Relaxed structures: Hf5Se9Te

In Hf5Se9Te, one Se atom in 27 (site 1 of 9) was replaced by Cl, Br or Sb. All runs used one cell of 45 atoms, in which the atoms and the lattice relaxed.

Hf5Se9Te (P3m1), relaxed in r2SCAN+D3(BJ):
{"group": "P3m1", "cell": {"a": 3.769, "c": 31.389}, "sites": [["Hf", "1c", "2/3", "1/3", 0.0031], ["Hf", "1c", "2/3", "1/3", 0.2004], ["Hf", "1c", "2/3", "1/3", 0.3978], ["Hf", "1c", "2/3", "1/3", 0.5952], ["Hf", "1c", "2/3", "1/3", 0.8074], ["Se", "1a", 0, 0, 0.151], ["Se", "1a", 0, 0, 0.3485], ["Se", "1a", 0, 0, 0.5459], ["Se", "1a", 0, 0, 0.9536], ["Se", "1b", "1/3", "2/3", 0.0524], ["Se", "1b", "1/3", "2/3", 0.2498], ["Se", "1b", "1/3", "2/3", 0.4472], ["Se", "1b", "1/3", "2/3", 0.6447], ["Se", "1b", "1/3", "2/3", 0.8553], ["Te", "1a", 0, 0, 0.7479]]}

Hf5Se9Te (P3m1), relaxed in rVV10:
{"group": "P3m1", "cell": {"a": 3.812, "c": 31.345}, "sites": [["Hf", "1b", "1/3", "2/3", 0.1925], ["Hf", "1b", "1/3", "2/3", 0.405], ["Hf", "1b", "1/3", "2/3", 0.6022], ["Hf", "1b", "1/3", "2/3", 0.7995], ["Hf", "1b", "1/3", "2/3", 0.9968], ["Se", "1a", 0, 0, 0.0473], ["Se", "1a", 0, 0, 0.4553], ["Se", "1a", 0, 0, 0.6526], ["Se", "1a", 0, 0, 0.85], ["Se", "1c", "2/3", "1/3", 0.1436], ["Se", "1c", "2/3", "1/3", 0.3544], ["Se", "1c", "2/3", "1/3", 0.5518], ["Se", "1c", "2/3", "1/3", 0.7491], ["Se", "1c", "2/3", "1/3", 0.9465], ["Te", "1a", 0, 0, 0.2533]]}

Cl substituting for Se (site 1 of 9) in Hf5Se9Te (P3m1), 1 in 27, relaxed in r2SCAN+D3(BJ):
{"group": "P31m", "cell": {"a": 6.513, "c": 31.388}, "sites": [["Cl", "1a", 0, 0, 0.8451], ["Hf", "3c", 0, 0.3333, 0.4049], ["Hf", "3c", 0, 0.3333, 0.1927], ["Hf", "3c", 0, 0.3334, 0.9971], ["Hf", "3c", 0, 0.3334, 0.6022], ["Hf", "3c", 0, 0.3516, 0.7989], ["Se", "1a", 0, 0, 0.0465], ["Se", "1a", 0, 0, 0.4543], ["Se", "1a", 0, 0, 0.6518], ["Se", "2b", "1/3", "2/3", 0.0465], ["Se", "2b", "1/3", "2/3", 0.4543], ["Se", "2b", "1/3", "2/3", 0.6519], ["Se", "2b", "1/3", "2/3", 0.8503], ["Se", "3c", 0, 0.6667, 0.3553], ["Se", "3c", 0, 0.6667, 0.1447], ["Se", "3c", 0, 0.6667, 0.5528], ["Se", "3c", 0, 0.6669, 0.9475], ["Se", "3c", 0, 0.6738, 0.7503], ["Te", "1a", 0, 0, 0.2524], ["Te", "2b", "1/3", "2/3", 0.2524]]}

Cl substituting for Se (site 1 of 9) in Hf5Se9Te (P3m1), 1 in 27, relaxed in rVV10:
{"group": "P31m", "cell": {"a": 6.589, "c": 31.365}, "sites": [["Cl", "1a", 0, 0, 0.8459], ["Hf", "3c", 0, 0.3333, 0.1926], ["Hf", "3c", 0, 0.3333, 0.4051], ["Hf", "3c", 0, 0.3334, 0.9968], ["Hf", "3c", 0, 0.3334, 0.6024], ["Hf", "3c", 0, 0.3526, 0.7989], ["Se", "1a", 0, 0, 0.0473], ["Se", "1a", 0, 0, 0.4555], ["Se", "1a", 0, 0, 0.6529], ["Se", "2b", "1/3", "2/3", 0.0473], ["Se", "2b", "1/3", "2/3", 0.4555], ["Se", "2b", "1/3", "2/3", 0.653], ["Se", "2b", "1/3", "2/3", 0.8515], ["Se", "3c", 0, 0.6667, 0.3544], ["Se", "3c", 0, 0.6667, 0.1436], ["Se", "3c", 0, 0.6667, 0.5519], ["Se", "3c", 0, 0.667, 0.9462], ["Se", "3c", 0, 0.6741, 0.7494], ["Te", "1a", 0, 0, 0.2534], ["Te", "2b", "1/3", "2/3", 0.2534]]}

Br substituting for Se (site 1 of 9) in Hf5Se9Te (P3m1), 1 in 27, relaxed in r2SCAN+D3(BJ):
{"group": "P31m", "cell": {"a": 6.521, "c": 31.433}, "sites": [["Br", "1a", 0, 0, 0.8499], ["Hf", "3c", 0, 0.3333, 0.9978], ["Hf", "3c", 0, 0.3333, 0.1931], ["Hf", "3c", 0, 0.3333, 0.4048], ["Hf", "3c", 0, 0.3334, 0.6017], ["Hf", "3c", 0, 0.3538, 0.7978], ["Se", "1a", 0, 0, 0.0471], ["Se", "1a", 0, 0, 0.4541], ["Se", "1a", 0, 0, 0.6511], ["Se", "2b", "1/3", "2/3", 0.0471], ["Se", "2b", "1/3", "2/3", 0.4541], ["Se", "2b", "1/3", "2/3", 0.6512], ["Se", "2b", "1/3", "2/3", 0.8492], ["Se", "3c", 0, 0.6664, 0.9483], ["Se", "3c", 0, 0.6667, 0.1452], ["Se", "3c", 0, 0.6667, 0.3553], ["Se", "3c", 0, 0.6667, 0.5524], ["Se", "3c", 0, 0.6758, 0.7494], ["Te", "1a", 0, 0, 0.2526], ["Te", "2b", "1/3", "2/3", 0.2525]]}

Br substituting for Se (site 1 of 9) in Hf5Se9Te (P3m1), 1 in 27, relaxed in rVV10:
{"group": "P31m", "cell": {"a": 6.597, "c": 31.407}, "sites": [["Br", "1a", 0, 0, 0.8508], ["Hf", "3c", 0, 0.3333, 0.9976], ["Hf", "3c", 0, "1/3", 0.1929], ["Hf", "3c", 0, 0.3333, 0.4049], ["Hf", "3c", 0, 0.3335, 0.6018], ["Hf", "3c", 0, 0.355, 0.7978], ["Se", "1a", 0, 0, 0.0479], ["Se", "1a", 0, 0, 0.4553], ["Se", "1a", 0, 0, 0.6522], ["Se", "2b", "1/3", "2/3", 0.0479], ["Se", "2b", "1/3", "2/3", 0.4553], ["Se", "2b", "1/3", "2/3", 0.6523], ["Se", "2b", "1/3", "2/3", 0.8503], ["Se", "3c", 0, 0.6663, 0.9471], ["Se", "3c", 0, 0.6667, 0.144], ["Se", "3c", 0, 0.6667, 0.3544], ["Se", "3c", 0, 0.6667, 0.5515], ["Se", "3c", 0, 0.6763, 0.7485], ["Te", "1a", 0, 0, 0.2535], ["Te", "2b", "1/3", "2/3", 0.2535]]}

Sb substituting for Se (site 1 of 9) in Hf5Se9Te (P3m1), 1 in 27, relaxed in r2SCAN+D3(BJ):
{"group": "P31m", "cell": {"a": 6.53, "c": 31.431}, "sites": [["Hf", "3c", 0, 0.3333, 0.1932], ["Hf", "3c", 0, "1/3", 0.6014], ["Hf", "3c", 0, 0.3333, 0.4048], ["Hf", "3c", 0, 0.3334, 0.9982], ["Hf", "3c", 0, 0.3351, 0.7971], ["Sb", "1a", 0, 0, 0.8569], ["Se", "1a", 0, 0, 0.0477], ["Se", "1a", 0, 0, 0.4539], ["Se", "1a", 0, 0, 0.6505], ["Se", "2b", "1/3", "2/3", 0.0477], ["Se", "2b", "1/3", "2/3", 0.4539], ["Se", "2b", "1/3", "2/3", 0.6505], ["Se", "2b", "1/3", "2/3", 0.8474], ["Se", "3c", 0, 0.6667, 0.1455], ["Se", "3c", 0, 0.6667, 0.552], ["Se", "3c", 0, "2/3", 0.3553], ["Se", "3c", 0, 0.6672, 0.949], ["Se", "3c", 0, 0.6677, 0.748], ["Te", "1a", 0, 0, 0.2527], ["Te", "2b", "1/3", "2/3", 0.2527]]}

Sb substituting for Se (site 1 of 9) in Hf5Se9Te (P3m1), 1 in 27, relaxed in rVV10:
{"group": "P31m", "cell": {"a": 6.604, "c": 31.421}, "sites": [["Hf", "3c", 0, 0.3333, 0.1931], ["Hf", "3c", 0, 0.3333, 0.9982], ["Hf", "3c", 0, 0.3333, 0.4049], ["Hf", "3c", 0, 0.3333, 0.6014], ["Hf", "3c", 0, 0.3355, 0.7971], ["Sb", "1a", 0, 0, 0.8578], ["Se", "1a", 0, 0, 0.0486], ["Se", "1a", 0, 0, 0.4551], ["Se", "1a", 0, 0, 0.6516], ["Se", "2b", "1/3", "2/3", 0.0486], ["Se", "2b", "1/3", "2/3", 0.4551], ["Se", "2b", "1/3", "2/3", 0.6516], ["Se", "2b", "1/3", "2/3", 0.8485], ["Se", "3c", 0, 0.6666, 0.1444], ["Se", "3c", 0, "2/3", 0.3544], ["Se", "3c", 0, "2/3", 0.551], ["Se", "3c", 0, 0.6675, 0.9479], ["Se", "3c", 0, 0.6676, 0.747], ["Te", "1a", 0, 0, 0.2537], ["Te", "2b", "1/3", "2/3", 0.2537]]}
